Crystal record: InBAl2As4 (Pm)

InBAl2As4 was built from InGaAl2As4 (Pm; itself made from InAs by substitution) by replacing Ga by B.

How was it computed?
VASP relaxed the cell in LDA, with PBE PAW potentials (B, Al, As, In_d), a 520 eV cutoff, Gaussian smearing of 0.1 eV. That geometry also served for the hybrid PBE0@PBE (GPAW). A copy was also relaxed with the machine-learned potential PET-MAD-S 1.6.

Computing times, on virtual CPUs of a shared server
Method | k-points | One run
LDA (VASP) | 6×9×5 | not given
PBE0@PBE (GPAW) | 4×5×3 | 3.7 min on 2 CPUs
PET-MAD-S 1.6 | n/a | under 1 s on 1 CPU
One run is the wall time to compute the 8-atom cell from scratch, at fixed geometry with those k-points, plus any analysis of its bands, orbitals and charges, which differs between methods.

Where are the atoms?
The crystal is monoclinic (Pm). Its primitive cell in POSCAR format:
InBAl2As4
1.0
5.6048 0 -0.0043
0 3.8557 0
-0.0061 0 7.7891
Al B As In
2 1 4 1
Direct
0.7549 0.5 0.4941
0.2488 0 0.2302
0.7386 0.5 0.0058
0.9356 0 0.0137
0.5477 0.5 0.7762
0.0134 0 0.4878
0.5141 0.5 0.2214
0.2468 0 0.7708

Al has 4 As at 2.40 to 2.51 Å; In has 4 As at 2.56 to 2.57 Å; B has 4 As at 2.08 to 2.22 Å.

What does the calculation predict?
Band gap (eV): LDA gives 0.51, PBE0@PBE gives 1.84
Formation energy (eV/atom): LDA gives −0.148, PET-MAD-S 1.6 gives −0.272
Volume per atom (Å³): LDA gives 21.04, PET-MAD-S 1.6 gives 21.53
Bulk modulus (GPa): PET-MAD-S 1.6 gives 73

In LDA the gap is nearly direct; the valence edge is mainly As p. The tight-binding model GFN1-xTB has no result, as it failed a test of convergence.

What is known of its stability?
At 0 K, PET-MAD-S 1.6 finds no imaginary vibration in a supercell of 32 atoms.